Relaxed structures: In5AlP5As

One point defect at a time was put into In5AlP5As: In vacancy (site 1 of 5); Al-on-In antisite (site 5 of 5). The perfect cell has 24 atoms. Its lattice was held, and the atoms relaxed.

In5AlP5As (Pm), relaxed in r2SCAN+D4:
{"group": "Pm", "cell": {"a": 7.161, "b": 4.132, "c": 10.123, "beta": 90.04}, "sites": [["Al", "1b", 0.5004, 0.5, 0.0003], ["As", "1a", 0.0011, 0, 0.7495], ["In", "1a", 0.0003, 0, 0.0065], ["In", "1a", 0.3372, 0, 0.324], ["In", "1a", 0.6572, 0, 0.6724], ["In", "1b", 0.1768, 0.5, 0.6609], ["In", "1b", 0.829, 0.5, 0.3354], ["P", "1a", 0.3502, 0, 0.0719], ["P", "1a", 0.663, 0, 0.4218], ["P", "1b", 0.1694, 0.5, 0.4091], ["P", "1b", 0.4993, 0.5, 0.7654], ["P", "1b", 0.8161, 0.5, 0.0827]]}

A neutral In vacancy (site 1 of 5) in In5AlP5As (Pm), 24-atom cell, relaxed in r2SCAN:
23
Lattice="-7.1818 -4.1456 0.0025 7.1818 -4.1456 -0.0025 -0.0035 -4.1456 10.16" pbc="T T T"
P -4.665 -4.146 0.619
P 2.42 -4.146 0.623
P -1.261 -6.124 0.705
P -1.261 -2.167 0.705
In -4.766 -4.146 3.177
In 2.391 -4.146 3.244
In -1.173 -6.177 3.305
In -1.173 -2.115 3.305
P -2.373 -8.291 4.129
P -5.945 -6.194 4.119
P 1.237 -6.243 4.116
P -2.421 -4.146 4.19
In 1.126 -9.954 6.72
In -2.582 -8.291 6.684
In 1.126 -6.628 6.72
In -2.337 -4.146 6.763
As 0.175 -4.146 7.405
P 3.576 -6.255 7.654
P -3.606 -6.182 7.656
As -0.093 -8.291 9.952
Al -3.595 -6.238 10.033
Al 3.587 -6.199 10.031
In 0.023 -4.146 10.003

A neutral In vacancy (site 1 of 5) in In5AlP5As (Pm), 24-atom cell, relaxed in PBEsol:
23
Lattice="-7.1522 -4.1302 0.0012 7.1522 -4.1302 -0.0012 -0.0017 -4.1302 10.1131" pbc="T T T"
P -4.649 -4.13 0.62
P 2.385 -4.13 0.623
P -1.239 -6.097 0.69
P -1.239 -2.164 0.69
In -4.748 -4.13 3.166
In 2.37 -4.13 3.244
In -1.168 -6.15 3.279
In -1.168 -2.11 3.279
P -2.363 -8.26 4.092
P -5.927 -6.165 4.118
P 1.225 -6.225 4.117
P -2.411 -4.13 4.172
In -2.535 -8.26 6.649
In 1.109 -9.92 6.709
In 1.109 -6.601 6.709
In -2.333 -4.13 6.736
As 0.177 -4.13 7.372
P -3.599 -6.163 7.612
P 3.553 -6.227 7.611
As -0.051 -8.26 9.865
Al -3.576 -6.213 9.989
Al 3.576 -6.178 9.988
In 0.021 -4.13 9.964

A neutral In vacancy (site 1 of 5) in In5AlP5As (Pm), 24-atom cell, relaxed in r2SCAN+D4:
23
Lattice="-7.1613 -4.1324 0.0027 7.1613 -4.1324 -0.0027 -0.0038 -4.1324 10.1231" pbc="T T T"
P -4.654 -4.132 0.615
P 2.413 -4.132 0.618
P -1.26 -6.105 0.701
P -1.26 -2.16 0.701
In -4.754 -4.132 3.163
In 2.385 -4.132 3.231
In -1.169 -6.156 3.292
In -1.169 -2.109 3.292
P -2.365 -8.265 4.118
P -5.929 -6.174 4.107
P 1.233 -6.223 4.104
P -2.416 -4.132 4.174
In 1.126 -9.905 6.697
In -2.589 -8.265 6.663
In 1.126 -6.624 6.697
In -2.319 -4.132 6.737
As 0.188 -4.132 7.373
P -3.593 -6.156 7.632
P 3.568 -6.241 7.629
As -0.104 -8.265 9.908
Al -3.586 -6.214 10.003
Al 3.575 -6.183 10
In 0.02 -4.132 9.965

A neutral Al-on-In antisite (site 5 of 5) in In5AlP5As (Pm), 24-atom cell, relaxed in r2SCAN:
24
Lattice="-7.1818 -4.1456 0.0025 7.1818 -4.1456 -0.0025 -0.0035 -4.1456 10.16" pbc="T T T"
Al -3.596 -6.229 0.037
Al 3.586 -6.208 0.034
In 0.004 -8.291 0.064
In 0.025 -4.146 0.057
P -4.668 -4.146 0.745
P -1.315 -6.214 0.835
P -1.315 -2.078 0.835
P 2.514 -4.146 0.88
In -4.762 -4.146 3.304
Al 2.42 -4.146 3.302
In -1.228 -6.218 3.406
In 5.953 -6.219 3.404
P -5.913 -6.316 4.103
P 1.269 -6.121 4.101
P -2.534 -8.291 4.236
P -2.421 -4.146 4.298
In -5.906 -6.235 6.681
In 1.276 -6.202 6.678
In -2.483 -8.291 6.819
In 4.714 -8.291 6.844
As 0.014 -8.291 7.574
As 0.007 -4.146 7.613
P -3.609 -6.214 7.798
P 3.573 -6.223 7.796

A neutral Al-on-In antisite (site 5 of 5) in In5AlP5As (Pm), 24-atom cell, relaxed in PBEsol:
24
Lattice="-7.1522 -4.1302 0.0012 7.1522 -4.1302 -0.0012 -0.0017 -4.1302 10.1131" pbc="T T T"
Al 3.57 -6.184 0.036
Al 3.57 -2.076 0.036
In 0.005 -8.26 0.068
In 0.026 -4.13 0.06
P -4.651 -4.13 0.74
P -1.305 -6.19 0.833
P -1.305 -2.07 0.833
P 2.502 -4.13 0.874
In -4.742 -4.13 3.287
Al 2.41 -4.13 3.288
In -1.223 -6.196 3.393
In 5.929 -6.194 3.391
P -5.89 -6.288 4.083
P 1.262 -6.103 4.082
P -2.519 -8.26 4.218
P -2.41 -4.13 4.276
In -5.88 -6.211 6.646
In 1.273 -6.179 6.645
In -2.472 -8.26 6.787
In 4.693 -8.26 6.812
As 0.015 -8.26 7.541
As 0.008 -4.13 7.578
P -3.593 -6.191 7.757
P 3.559 -6.199 7.756

A neutral Al-on-In antisite (site 5 of 5) in In5AlP5As (Pm), 24-atom cell, relaxed in r2SCAN+D4:
24
Lattice="-7.1613 -4.1324 0.0027 7.1613 -4.1324 -0.0027 -0.0038 -4.1324 10.1231" pbc="T T T"
Al -3.586 -6.209 0.038
Al 3.575 -6.188 0.035
In 0.005 -8.265 0.066
In 0.026 -4.132 0.057
P -4.654 -4.132 0.741
P -1.311 -6.193 0.832
P -1.311 -2.071 0.832
P 2.507 -4.132 0.875
In -4.749 -4.132 3.292
Al 2.413 -4.132 3.289
In -1.225 -6.199 3.395
In 5.936 -6.198 3.392
P -5.896 -6.296 4.087
P 1.265 -6.101 4.084
P -2.528 -8.265 4.221
P -2.415 -4.132 4.283
In -5.889 -6.215 6.655
In 1.273 -6.182 6.652
In -2.476 -8.265 6.795
In 4.7 -8.265 6.821
As 0.013 -8.265 7.546
As 0.007 -4.132 7.586
P -3.6 -6.194 7.771
P 3.562 -6.203 7.769
